Relaxed structures: C22H18B2

Hydrostatic pressure was applied to C22H18B2. The atoms and the lattice relaxed at each pressure.

C22H18B2 (P21/c), relaxed in HSE06+D3 (VASP):
{"group": "P2_1/c", "cell": {"a": 4.021, "b": 10.222, "c": 19.042, "beta": 91.85}, "sites": [["B", "4e", 0.1854, 0.5761, 0.5574], ["C", "4e", 0.03, 0.0326, 0.3403], ["C", "4e", 0.0525, 0.6605, 0.9133], ["C", "4e", 0.0757, 0.6436, 0.4873], ["C", "4e", 0.0965, 0.071, 0.0675], ["C", "4e", 0.1137, 0.2327, 0.6411], ["C", "4e", 0.1227, 0.5271, 0.9023], ["C", "4e", 0.1355, 0.0388, 0.7135], ["C", "4e", 0.144, 0.7261, 0.9761], ["C", "4e", 0.1841, 0.134, 0.1293], ["C", "4e", 0.2064, 0.1687, 0.7044], ["C", "4e", 0.3811, 0.6508, 0.6178], ["H", "4e", 0.084, 0.1352, 0.3324], ["H", "4e", 0.2079, 0.51, 0.2622], ["H", "4e", 0.2471, 0.6471, 0.667], ["H", "4e", 0.2513, 0.0275, 0.4437], ["H", "4e", 0.2737, 0.6697, 0.0166], ["H", "4e", 0.3152, 0.0812, 0.1711], ["H", "4e", 0.3382, 0.2233, 0.7454], ["H", "4e", 0.3819, 0.101, 0.871], ["H", "4e", 0.4359, 0.7469, 0.1071]]}

C22H18B2 (P21/c), relaxed in rVV10 (our DFT code):
{"group": "P2_1/c", "cell": {"a": 3.905, "b": 10.179, "c": 19.058, "beta": 91.4}, "sites": [["B", "4e", 0.1879, 0.5773, 0.5577], ["C", "4e", 0.0314, 0.0385, 0.3388], ["C", "4e", 0.0537, 0.6565, 0.9126], ["C", "4e", 0.0771, 0.6454, 0.4873], ["C", "4e", 0.0987, 0.0715, 0.0679], ["C", "4e", 0.1162, 0.2301, 0.6423], ["C", "4e", 0.1246, 0.5214, 0.9015], ["C", "4e", 0.1374, 0.0341, 0.7152], ["C", "4e", 0.1459, 0.7223, 0.976], ["C", "4e", 0.1875, 0.1351, 0.1303], ["C", "4e", 0.2095, 0.1658, 0.706], ["C", "4e", 0.3859, 0.6533, 0.6186], ["H", "4e", 0.087, 0.1422, 0.3307], ["H", "4e", 0.2106, 0.5149, 0.2642], ["H", "4e", 0.2429, 0.65, 0.6678], ["H", "4e", 0.2547, 0.0343, 0.4432], ["H", "4e", 0.2772, 0.6646, 0.0168], ["H", "4e", 0.3197, 0.0814, 0.1726], ["H", "4e", 0.3434, 0.2215, 0.7472], ["H", "4e", 0.3689, 0.1037, 0.8691], ["H", "4e", 0.443, 0.7432, 0.1078]]}

C22H18B2 (P21/c), relaxed in r2SCAN+D4 (our DFT code):
{"group": "P2_1/c", "cell": {"a": 3.925, "b": 10.228, "c": 18.985, "beta": 91.07}, "sites": [["B", "4e", 0.1871, 0.576, 0.5574], ["C", "4e", 0.029, 0.0342, 0.3404], ["C", "4e", 0.0518, 0.6594, 0.9135], ["C", "4e", 0.0762, 0.6442, 0.4874], ["C", "4e", 0.0986, 0.0715, 0.0674], ["C", "4e", 0.117, 0.2317, 0.6411], ["C", "4e", 0.122, 0.5257, 0.9026], ["C", "4e", 0.1382, 0.0372, 0.7135], ["C", "4e", 0.1441, 0.725, 0.9764], ["C", "4e", 0.1874, 0.1349, 0.1293], ["C", "4e", 0.2097, 0.1676, 0.7044], ["C", "4e", 0.3843, 0.6506, 0.6181], ["H", "4e", 0.0839, 0.1368, 0.3325], ["H", "4e", 0.2109, 0.5116, 0.2621], ["H", "4e", 0.2444, 0.6462, 0.6675], ["H", "4e", 0.2514, 0.0289, 0.4441], ["H", "4e", 0.2752, 0.6682, 0.0168], ["H", "4e", 0.3194, 0.0821, 0.1712], ["H", "4e", 0.3428, 0.2222, 0.7454], ["H", "4e", 0.3737, 0.1011, 0.8704], ["H", "4e", 0.4408, 0.7471, 0.1077]]}

C22H18B2 (P21/c), at 2 GPa, relaxed in HSE06+D3 (VASP):
{"group": "P2_1/c", "cell": {"a": 3.765, "b": 9.934, "c": 18.496, "beta": 90.25}, "sites": [["B", "4e", 0.1925, 0.5783, 0.4422], ["C", "4e", 0.0279, 0.0469, 0.664], ["C", "4e", 0.0509, 0.6508, 0.0889], ["C", "4e", 0.0768, 0.6482, 0.5132], ["C", "4e", 0.1031, 0.0732, 0.9317], ["C", "4e", 0.1228, 0.2254, 0.3563], ["C", "4e", 0.1247, 0.5136, 0.1007], ["C", "4e", 0.1472, 0.7177, 0.0247], ["C", "4e", 0.1481, 0.0267, 0.2821], ["C", "4e", 0.1952, 0.1374, 0.8687], ["C", "4e", 0.2216, 0.1602, 0.2919], ["C", "4e", 0.3948, 0.655, 0.381], ["H", "4e", 0.0864, 0.152, 0.6729], ["H", "4e", 0.2256, 0.5235, 0.7327], ["H", "4e", 0.2436, 0.6516, 0.3303], ["H", "4e", 0.2611, 0.0427, 0.5592], ["H", "4e", 0.2846, 0.6596, 0.984], ["H", "4e", 0.3318, 0.0828, 0.8265], ["H", "4e", 0.3563, 0.1028, 0.1306], ["H", "4e", 0.3635, 0.2167, 0.2512], ["H", "4e", 0.4566, 0.7403, 0.8924]]}

C22H18B2 (P21/c), at 2 GPa, relaxed in rVV10 (our DFT code):
{"group": "P2_1/c", "cell": {"a": 3.707, "b": 9.96, "c": 18.601, "beta": 90.38}, "sites": [["B", "4e", 0.1939, 0.579, 0.4421], ["C", "4e", 0.0296, 0.049, 0.665], ["C", "4e", 0.0517, 0.6492, 0.0891], ["C", "4e", 0.077, 0.6489, 0.513], ["C", "4e", 0.1044, 0.073, 0.9316], ["C", "4e", 0.1229, 0.225, 0.3556], ["C", "4e", 0.1251, 0.5114, 0.1011], ["C", "4e", 0.1462, 0.0255, 0.2808], ["C", "4e", 0.1477, 0.7159, 0.0247], ["C", "4e", 0.1962, 0.1375, 0.8681], ["C", "4e", 0.2201, 0.16, 0.2908], ["C", "4e", 0.3977, 0.6564, 0.3807], ["H", "4e", 0.0885, 0.1546, 0.6739], ["H", "4e", 0.2224, 0.5244, 0.7311], ["H", "4e", 0.2418, 0.6534, 0.33], ["H", "4e", 0.2613, 0.0458, 0.5593], ["H", "4e", 0.2853, 0.657, 0.9838], ["H", "4e", 0.3333, 0.0824, 0.8256], ["H", "4e", 0.3474, 0.105, 0.1317], ["H", "4e", 0.3612, 0.2174, 0.2499], ["H", "4e", 0.4601, 0.7384, 0.8922]]}

C22H18B2 (P21/c), at 2 GPa, relaxed in r2SCAN+D3(BJ) (our DFT code):
{"group": "P2_1/c", "cell": {"a": 3.686, "b": 9.957, "c": 18.476, "beta": 90.69}, "sites": [["B", "4e", 0.1945, 0.5784, 0.4421], ["C", "4e", 0.0273, 0.0466, 0.6643], ["C", "4e", 0.0494, 0.6508, 0.0887], ["C", "4e", 0.0758, 0.6483, 0.5129], ["C", "4e", 0.1054, 0.073, 0.9317], ["C", "4e", 0.123, 0.5137, 0.1006], ["C", "4e", 0.1242, 0.2259, 0.356], ["C", "4e", 0.1458, 0.7173, 0.0245], ["C", "4e", 0.1471, 0.0274, 0.2815], ["C", "4e", 0.1974, 0.1372, 0.8685], ["C", "4e", 0.2212, 0.1611, 0.2914], ["C", "4e", 0.3977, 0.655, 0.3806], ["H", "4e", 0.0861, 0.1516, 0.6731], ["H", "4e", 0.2227, 0.5223, 0.7319], ["H", "4e", 0.2405, 0.6514, 0.3301], ["H", "4e", 0.2586, 0.0428, 0.5587], ["H", "4e", 0.2836, 0.659, 0.9837], ["H", "4e", 0.3337, 0.0824, 0.8261], ["H", "4e", 0.3489, 0.1034, 0.1316], ["H", "4e", 0.3621, 0.218, 0.2505], ["H", "4e", 0.4608, 0.7404, 0.8918]]}

C22H18B2 (P21/c), at 2 GPa, relaxed in r2SCAN+D4 (our DFT code):
{"group": "P2_1/c", "cell": {"a": 3.698, "b": 9.972, "c": 18.493, "beta": 90.6}, "sites": [["B", "4e", 0.1941, 0.5782, 0.4421], ["C", "4e", 0.0276, 0.0462, 0.6638], ["C", "4e", 0.0501, 0.6511, 0.0885], ["C", "4e", 0.0761, 0.6481, 0.5129], ["C", "4e", 0.1046, 0.073, 0.9318], ["C", "4e", 0.1231, 0.5142, 0.1002], ["C", "4e", 0.1232, 0.226, 0.3562], ["C", "4e", 0.1463, 0.7178, 0.0243], ["C", "4e", 0.1464, 0.0276, 0.2819], ["C", "4e", 0.1962, 0.1373, 0.8686], ["C", "4e", 0.2198, 0.1611, 0.2917], ["C", "4e", 0.397, 0.6545, 0.3805], ["H", "4e", 0.086, 0.1511, 0.6725], ["H", "4e", 0.2222, 0.5223, 0.7324], ["H", "4e", 0.2405, 0.6508, 0.33], ["H", "4e", 0.2586, 0.042, 0.5583], ["H", "4e", 0.2837, 0.6596, 0.9835], ["H", "4e", 0.3325, 0.0828, 0.8261], ["H", "4e", 0.3501, 0.103, 0.1317], ["H", "4e", 0.3602, 0.2178, 0.2507], ["H", "4e", 0.46, 0.741, 0.8917]]}

C22H18B2 (P21/c), at 4 GPa, relaxed in HSE06+D3 (VASP):
{"group": "P2_1/c", "cell": {"a": 3.627, "b": 9.811, "c": 18.203, "beta": 91.48}, "sites": [["B", "4e", 0.1966, 0.5791, 0.4419], ["C", "4e", 0.026, 0.053, 0.6659], ["C", "4e", 0.0494, 0.6465, 0.0895], ["C", "4e", 0.0762, 0.6503, 0.5131], ["C", "4e", 0.1067, 0.0742, 0.9314], ["C", "4e", 0.1242, 0.5078, 0.1018], ["C", "4e", 0.1263, 0.2225, 0.3551], ["C", "4e", 0.1478, 0.714, 0.0247], ["C", "4e", 0.153, 0.0217, 0.28], ["C", "4e", 0.1997, 0.1389, 0.8677], ["C", "4e", 0.2271, 0.157, 0.2901], ["C", "4e", 0.403, 0.656, 0.3802], ["H", "4e", 0.0865, 0.1593, 0.6751], ["H", "4e", 0.2319, 0.5291, 0.7302], ["H", "4e", 0.2406, 0.6533, 0.3288], ["H", "4e", 0.264, 0.0491, 0.5599], ["H", "4e", 0.2892, 0.6553, 0.9838], ["H", "4e", 0.3385, 0.0835, 0.8252], ["H", "4e", 0.3423, 0.1021, 0.1318], ["H", "4e", 0.3729, 0.2146, 0.2495], ["H", "4e", 0.4711, 0.7385, 0.8921]]}

C22H18B2 (P21/c), at 4 GPa, relaxed in rVV10 (our DFT code):
{"group": "P2_1/c", "cell": {"a": 3.598, "b": 9.845, "c": 18.292, "beta": 91.69}, "sites": [["B", "4e", 0.1979, 0.5795, 0.4419], ["C", "4e", 0.0273, 0.0548, 0.6668], ["C", "4e", 0.0497, 0.6451, 0.0898], ["C", "4e", 0.0767, 0.6508, 0.513], ["C", "4e", 0.1081, 0.074, 0.9314], ["C", "4e", 0.1247, 0.5059, 0.1022], ["C", "4e", 0.1275, 0.2219, 0.3546], ["C", "4e", 0.1486, 0.7125, 0.0249], ["C", "4e", 0.1528, 0.0206, 0.2789], ["C", "4e", 0.2016, 0.1391, 0.8674], ["C", "4e", 0.2273, 0.1566, 0.2892], ["C", "4e", 0.4051, 0.6569, 0.3801], ["H", "4e", 0.0889, 0.1613, 0.6763], ["H", "4e", 0.2315, 0.53, 0.7288], ["H", "4e", 0.24, 0.6545, 0.3285], ["H", "4e", 0.2652, 0.0518, 0.5604], ["H", "4e", 0.291, 0.6532, 0.9839], ["H", "4e", 0.3358, 0.1039, 0.1324], ["H", "4e", 0.3411, 0.0834, 0.8247], ["H", "4e", 0.3736, 0.2148, 0.2486], ["H", "4e", 0.4731, 0.737, 0.8921]]}

C22H18B2 (P21/c), at 4 GPa, relaxed in r2SCAN+D3(BJ) (our DFT code):
{"group": "P2_1/c", "cell": {"a": 3.57, "b": 9.837, "c": 18.18, "beta": 91.89}, "sites": [["B", "4e", 0.1986, 0.5791, 0.4419], ["C", "4e", 0.0258, 0.0527, 0.6661], ["C", "4e", 0.0479, 0.6466, 0.0893], ["C", "4e", 0.0754, 0.6502, 0.5129], ["C", "4e", 0.1087, 0.0741, 0.9315], ["C", "4e", 0.1224, 0.508, 0.1016], ["C", "4e", 0.1274, 0.2229, 0.3549], ["C", "4e", 0.1467, 0.7139, 0.0245], ["C", "4e", 0.1526, 0.0223, 0.2795], ["C", "4e", 0.2017, 0.1388, 0.8675], ["C", "4e", 0.2269, 0.1577, 0.2897], ["C", "4e", 0.4053, 0.6558, 0.3799], ["H", "4e", 0.0867, 0.1587, 0.6754], ["H", "4e", 0.2303, 0.5281, 0.7295], ["H", "4e", 0.2379, 0.6528, 0.3286], ["H", "4e", 0.262, 0.0491, 0.5596], ["H", "4e", 0.2888, 0.6551, 0.9836], ["H", "4e", 0.3369, 0.1025, 0.1327], ["H", "4e", 0.3399, 0.0833, 0.8248], ["H", "4e", 0.3722, 0.2155, 0.2489], ["H", "4e", 0.4743, 0.7388, 0.8916]]}

C22H18B2 (P21/c), at 4 GPa, relaxed in r2SCAN+D4 (our DFT code):
{"group": "P2_1/c", "cell": {"a": 3.579, "b": 9.852, "c": 18.197, "beta": 91.79}, "sites": [["B", "4e", 0.1981, 0.5788, 0.4418], ["C", "4e", 0.0256, 0.0522, 0.6655], ["C", "4e", 0.0486, 0.647, 0.0891], ["C", "4e", 0.0759, 0.65, 0.5128], ["C", "4e", 0.108, 0.0741, 0.9315], ["C", "4e", 0.1228, 0.5086, 0.1012], ["C", "4e", 0.1264, 0.223, 0.3551], ["C", "4e", 0.1474, 0.7143, 0.0244], ["C", "4e", 0.1521, 0.0226, 0.28], ["C", "4e", 0.2004, 0.1388, 0.8676], ["C", "4e", 0.2257, 0.1578, 0.2899], ["C", "4e", 0.4048, 0.6554, 0.3798], ["H", "4e", 0.0857, 0.1581, 0.6747], ["H", "4e", 0.23, 0.5279, 0.73], ["H", "4e", 0.2378, 0.6524, 0.3285], ["H", "4e", 0.2619, 0.0482, 0.5592], ["H", "4e", 0.2889, 0.6557, 0.9834], ["H", "4e", 0.3381, 0.1021, 0.1328], ["H", "4e", 0.3386, 0.0836, 0.8249], ["H", "4e", 0.3702, 0.2155, 0.2491], ["H", "4e", 0.4742, 0.7394, 0.8915]]}

C22H18B2 (P21/c), at 8 GPa, relaxed in HSE06+D3 (VASP):
{"group": "P2_1/c", "cell": {"a": 3.459, "b": 9.655, "c": 17.799, "beta": 93.13}, "sites": [["B", "4e", 0.2026, 0.5797, 0.4416], ["C", "4e", 0.024, 0.061, 0.6678], ["C", "4e", 0.0482, 0.641, 0.09], ["C", "4e", 0.0759, 0.6529, 0.5128], ["C", "4e", 0.1118, 0.0758, 0.9313], ["C", "4e", 0.1239, 0.5003, 0.1027], ["C", "4e", 0.1297, 0.2184, 0.3538], ["C", "4e", 0.1497, 0.7093, 0.0244], ["C", "4e", 0.1595, 0.015, 0.2776], ["C", "4e", 0.2049, 0.1411, 0.8665], ["C", "4e", 0.2329, 0.1524, 0.2879], ["C", "4e", 0.4143, 0.656, 0.379], ["H", "4e", 0.0861, 0.1687, 0.6777], ["H", "4e", 0.2369, 0.653, 0.3264], ["H", "4e", 0.2406, 0.5367, 0.7272], ["H", "4e", 0.269, 0.0573, 0.5606], ["H", "4e", 0.297, 0.65, 0.9833], ["H", "4e", 0.3238, 0.0998, 0.1333], ["H", "4e", 0.3457, 0.0846, 0.8234], ["H", "4e", 0.3843, 0.2114, 0.2474], ["H", "4e", 0.49, 0.7372, 0.8911]]}

C22H18B2 (P21/c), at 8 GPa, relaxed in rVV10 (our DFT code):
{"group": "P2_1/c", "cell": {"a": 3.453, "b": 9.696, "c": 17.923, "beta": 93.17}, "sites": [["B", "4e", 0.2023, 0.5798, 0.4416], ["C", "4e", 0.0243, 0.0623, 0.6685], ["C", "4e", 0.0479, 0.6399, 0.09], ["C", "4e", 0.0766, 0.6534, 0.5127], ["C", "4e", 0.1125, 0.0758, 0.9313], ["C", "4e", 0.1241, 0.0012, 0.603], ["C", "4e", 0.1301, 0.2179, 0.3536], ["C", "4e", 0.1505, 0.7081, 0.0244], ["C", "4e", 0.1608, 0.0142, 0.277], ["C", "4e", 0.206, 0.1413, 0.8663], ["C", "4e", 0.2342, 0.1522, 0.2876], ["C", "4e", 0.4134, 0.6571, 0.3791], ["H", "4e", 0.0883, 0.1701, 0.6785], ["H", "4e", 0.2373, 0.6536, 0.3262], ["H", "4e", 0.2426, 0.5374, 0.7266], ["H", "4e", 0.2702, 0.0592, 0.561], ["H", "4e", 0.2994, 0.6485, 0.9834], ["H", "4e", 0.32, 0.1024, 0.1331], ["H", "4e", 0.3477, 0.0849, 0.8232], ["H", "4e", 0.3864, 0.2116, 0.2472], ["H", "4e", 0.4861, 0.7355, 0.8911]]}

C22H18B2 (P21/c), at 8 GPa, relaxed in r2SCAN+D3(BJ) (our DFT code):
{"group": "P2_1/c", "cell": {"a": 3.43, "b": 9.672, "c": 17.785, "beta": 93.58}, "sites": [["B", "4e", 0.2033, 0.5797, 0.4416], ["C", "4e", 0.0224, 0.061, 0.668], ["C", "4e", 0.0466, 0.6409, 0.0898], ["C", "4e", 0.0755, 0.6529, 0.5127], ["C", "4e", 0.1131, 0.0757, 0.9314], ["C", "4e", 0.1221, 0.5002, 0.1026], ["C", "4e", 0.1303, 0.2187, 0.3538], ["C", "4e", 0.1491, 0.7092, 0.0244], ["C", "4e", 0.161, 0.0154, 0.2774], ["C", "4e", 0.2058, 0.141, 0.8665], ["C", "4e", 0.234, 0.153, 0.2878], ["C", "4e", 0.415, 0.6559, 0.379], ["H", "4e", 0.086, 0.1683, 0.678], ["H", "4e", 0.235, 0.6525, 0.3263], ["H", "4e", 0.2422, 0.5361, 0.727], ["H", "4e", 0.2676, 0.0574, 0.5606], ["H", "4e", 0.2981, 0.6501, 0.9835], ["H", "4e", 0.3214, 0.1002, 0.1335], ["H", "4e", 0.3461, 0.0847, 0.8234], ["H", "4e", 0.386, 0.2121, 0.2475], ["H", "4e", 0.4912, 0.7375, 0.8909]]}

C22H18B2 (P21/c), at 8 GPa, relaxed in r2SCAN+D4 (our DFT code):
{"group": "P2_1/c", "cell": {"a": 3.436, "b": 9.683, "c": 17.797, "beta": 93.47}, "sites": [["B", "4e", 0.2036, 0.5795, 0.4416], ["C", "4e", 0.0229, 0.0604, 0.6677], ["C", "4e", 0.0468, 0.6413, 0.0898], ["C", "4e", 0.0759, 0.6527, 0.5127], ["C", "4e", 0.1128, 0.0756, 0.9314], ["C", "4e", 0.1226, 0.5009, 0.1024], ["C", "4e", 0.13, 0.2188, 0.3539], ["C", "4e", 0.1499, 0.7095, 0.0244], ["C", "4e", 0.1607, 0.0156, 0.2777], ["C", "4e", 0.2053, 0.141, 0.8665], ["C", "4e", 0.2336, 0.1531, 0.288], ["C", "4e", 0.4155, 0.6556, 0.379], ["H", "4e", 0.0859, 0.1678, 0.6776], ["H", "4e", 0.2356, 0.6527, 0.3263], ["H", "4e", 0.2423, 0.5359, 0.7274], ["H", "4e", 0.2679, 0.0566, 0.5604], ["H", "4e", 0.2985, 0.6505, 0.9834], ["H", "4e", 0.3219, 0.0998, 0.1338], ["H", "4e", 0.346, 0.0849, 0.8234], ["H", "4e", 0.3852, 0.212, 0.2475], ["H", "4e", 0.4927, 0.7379, 0.8909]]}
